Relaxed structures: Ga3AlO6

One point defect at a time was put into Ga3AlO6: Ga vacancy (site 1 of 3); Ga vacancy (site 3 of 3). The perfect cell has 30 atoms. Its lattice was held, and the atoms relaxed.

A neutral Ga vacancy (site 1 of 3) in Ga3AlO6 (Cm), 30-atom cell, spin-polarized, relaxed in PBEsol:
29
Lattice="-1.3812 3.0045 5.6048 -4.6929 1.5023 -5.5918 -6.0741 -4.5068 0.013" pbc="T T T"
Al -9.197 -1.522 -3.756
O -7.423 -1.326 -3.256
O -3.461 1.516 -2.601
O -9.459 0.012 -2.503
Ga -7.528 -0.033 -1.795
O -5.647 0 -1.388
O -5.631 3.007 -1.442
Ga -4.647 -1.518 -1.136
Ga -10.699 0.006 -1.117
Ga -4.573 1.502 -1.136
O -7.915 1.496 -0.612
O -8.179 -1.288 -0.489
O -2.131 -0.209 -0.493
O -4.275 -1.484 0.67
O -10.251 -0.013 0.672
O -4.293 1.491 0.675
Ga -7.462 -1.499 1.189
Ga -1.361 -0.01 1.157
Ga -7.421 1.515 1.158
O -6.367 -3.003 1.306
O -6.366 3.014 1.443
O -6.433 -0.004 1.572
Al -4.559 0.012 1.819
Al -4.526 3.015 1.836
O -2.72 0.009 2.431
O -2.752 2.828 2.374
O -4.77 1.475 3.108
Ga -2.843 1.538 3.823
O -7.071 -0.012 4.233
